Crystal record: AlIn3Ga2N6 (P1)

This crystal was built from AlN (P63mc) by replacing 83.3% of the Al by B in an ordered pattern, then replacing B by In, then replacing 40% of the In by Ga in an ordered pattern.

The geometry is from PBE (VASP, 520 eV cutoff). Single-point runs followed with the hybrid PBE0@PBE (GPAW). Values from the machine-learned potential MACE-MPA-0+D3(BJ) follow a separate relaxation.

Computing times, on virtual CPUs of a shared server
Method | k-points | One run
PBE (VASP) | 5×5×5 | not given
LAK (VASP) | 5×5×5 | not given
PBE0@PBE (GPAW) | 3×3×3 | 3.5 min on 4 CPUs
MACE-MPA-0+D3(BJ) | n/a | under 1 s on 1 CPU
One run is the wall time to compute the 12-atom cell from scratch, at fixed geometry with those k-points, plus any analysis of its bands, orbitals and charges, which differs between methods.

The crystal is triclinic (P1). Its primitive cell in fractional coordinates:
a, b, c = 5.464, 5.854, 5.856 Å; α, β, γ = 119.93°, 89.97°, 90.06°
N 0.0986 0.0085 0.7018
N 0.0986 0.3598 0.3252
N 0.1344 0.6302 0.9725
N 0.6385 0.6664 0.6908
N 0.6017 0.9769 0.3101
N 0.6506 0.3587 0.9997
In 0.4996 0.0035 0.6777
In 0.4996 0.3422 0.3315
In 0.0018 0.9917 0.3256
Ga 0.4999 0.6572 0.9926
Ga 0.9987 0.6656 0.6731
Al 0.9981 0.3393 0.9995

Property | PBE | PBE0@PBE | MACE-MPA-0+D3(BJ)
Band gap (eV) | 0.78 | 2.41 | n/a
Formation energy (eV/atom) | −0.317 | n/a | −0.478
Volume per atom (Å³) | 13.53 | n/a | 13.16
Bulk modulus (GPa) | n/a | n/a | 138

In PBE the gap is direct in this ordered cell; the valence edge is mainly N p; the conduction edge is mainly N s and In s. The tight-binding model GFN1-xTB disagrees on the bulk modulus, giving 87 GPa.

At 0 K, MACE-MPA-0+D3(BJ) finds no imaginary vibration in a supercell of 24 atoms. Its PBE energy of mixing from AlIn5N6 and AlGa5N6 in the P31m structure is +15 meV/atom.